Relaxed structures: TiIrCoAl

Films of TiIrCoAl with (110) faces were cut to different thicknesses. Each has the bulk's composition, and bare surfaces. The in-plane lattice was held at the bulk's, and all atoms relaxed.

The (110) surface of TiIrCoAl (P4mm), 4.3 Å film, relaxed in r2SCAN:
8
Lattice="5.7989 0 0 0 4.267 0 0 0 15.1257" pbc="T T F"
Al 5.784 2.133 6.379
Ti 2.925 2.133 6.462
Ir 1.431 0 6.609
Co 4.357 0 6.739
Co 4.357 2.133 8.387
Ir 1.431 2.133 8.517
Ti 2.925 0 8.664
Al 5.784 0 8.747

The (110) surface of TiIrCoAl (P4mm), 4.3 Å film, relaxed in PBEsol:
8
Lattice="5.7808 0 0 0 4.2513 0 0 0 15.1257" pbc="T T F"
Al 5.768 2.126 6.36
Ti 2.919 2.126 6.468
Ir 1.426 0 6.617
Co 4.339 0 6.751
Co 4.339 2.126 8.374
Ir 1.426 2.126 8.508
Ti 2.919 0 8.658
Al 5.768 0 8.765

The (110) surface of TiIrCoAl (P4mm), 6.4 Å film, relaxed in r2SCAN:
12
Lattice="5.7989 0 0 0 4.267 0 0 0 17.2514" pbc="T T F"
Ti 2.915 2.133 6.412
Al 5.757 2.133 6.384
Ir 1.395 0 6.614
Co 4.39 0 6.689
Ti 2.985 0 8.626
Al 5.757 0 8.626
Ir 1.484 2.133 8.626
Co 4.351 2.133 8.626
Ir 1.395 0 10.637
Co 4.39 0 10.562
Ti 2.915 2.133 10.839
Al 5.757 2.133 10.867

The (110) surface of TiIrCoAl (P4mm), 6.4 Å film, relaxed in PBEsol:
12
Lattice="5.7808 0 0 0 4.2513 0 0 0 17.2514" pbc="T T F"
Ti 2.911 2.126 6.432
Al 5.74 2.126 6.377
Ir 1.393 0 6.624
Co 4.369 0 6.688
Ti 2.985 0 8.626
Al 5.733 0 8.626
Ir 1.479 2.126 8.626
Co 4.332 2.126 8.626
Ir 1.393 0 10.628
Co 4.369 0 10.563
Ti 2.911 2.126 10.82
Al 5.74 2.126 10.874

The (110) surface of TiIrCoAl (P4mm), 8.5 Å film, relaxed in r2SCAN:
16
Lattice="5.7989 0 0 0 4.267 0 0 0 19.3771" pbc="T T F"
Ti 2.898 2.133 6.387
Al 5.755 2.133 6.368
Ir 1.384 0 6.636
Co 4.391 0 6.714
Ti 2.992 0 8.58
Ir 1.468 2.133 8.617
Co 4.355 2.133 8.587
Al 5.751 0 8.685
Al 5.751 2.133 10.692
Ir 1.468 0 10.76
Co 4.355 0 10.79
Ti 2.992 2.133 10.797
Ir 1.384 2.133 12.741
Co 4.391 2.133 12.663
Ti 2.898 0 12.99
Al 5.755 0 13.01

The (110) surface of TiIrCoAl (P4mm), 8.5 Å film, relaxed in PBEsol:
16
Lattice="5.7808 0 0 0 4.2513 0 0 0 19.3771" pbc="T T F"
Ti 2.894 2.126 6.411
Al 5.74 2.126 6.363
Ir 1.38 0 6.649
Co 4.371 0 6.717
Ti 2.99 0 8.589
Ir 1.467 2.126 8.618
Co 4.336 2.126 8.575
Al 5.727 0 8.692
Al 5.727 2.126 10.685
Ir 1.467 0 10.759
Co 4.336 0 10.802
Ti 2.99 2.126 10.789
Ir 1.38 2.126 12.729
Co 4.371 2.126 12.66
Ti 2.894 0 12.966
Al 5.74 0 13.014

The (110) surface of TiIrCoAl (P4mm), 10.6 Å film, relaxed in r2SCAN:
20
Lattice="5.7989 0 0 0 4.267 0 0 0 21.5028" pbc="T T F"
Ti 2.876 2.133 6.374
Al 5.749 2.133 6.37
Ir 1.381 0 6.639
Co 4.376 0 6.71
Ti 2.997 0 8.55
Ir 1.469 2.133 8.643
Co 4.359 2.133 8.618
Al 5.753 0 8.676
Ir 1.458 0 10.751
Co 4.357 0 10.751
Ti 3.004 2.133 10.751
Al 5.749 2.133 10.751
Al 5.753 0 12.827
Ir 1.469 2.133 12.86
Co 4.359 2.133 12.885
Ti 2.997 0 12.953
Co 4.376 0 14.793
Ir 1.381 0 14.864
Ti 2.876 2.133 15.129
Al 5.749 2.133 15.133

The (110) surface of TiIrCoAl (P4mm), 10.6 Å film, relaxed in PBEsol:
20
Lattice="5.7808 0 0 0 4.2513 0 0 0 21.5028" pbc="T T F"
Ti 2.872 2.126 6.404
Al 5.731 2.126 6.368
Ir 1.375 0 6.655
Co 4.357 0 6.717
Ti 2.993 0 8.562
Ir 1.468 2.126 8.647
Co 4.341 2.126 8.612
Al 5.73 0 8.687
Ir 1.457 0 10.751
Co 4.339 0 10.751
Ti 3.002 2.126 10.751
Al 5.728 2.126 10.751
Al 5.73 0 12.816
Ti 2.993 0 12.941
Ir 1.468 2.126 12.855
Co 4.341 2.126 12.891
Ir 1.375 0 14.848
Co 4.357 0 14.785
Ti 2.872 2.126 15.099
Al 5.731 2.126 15.134
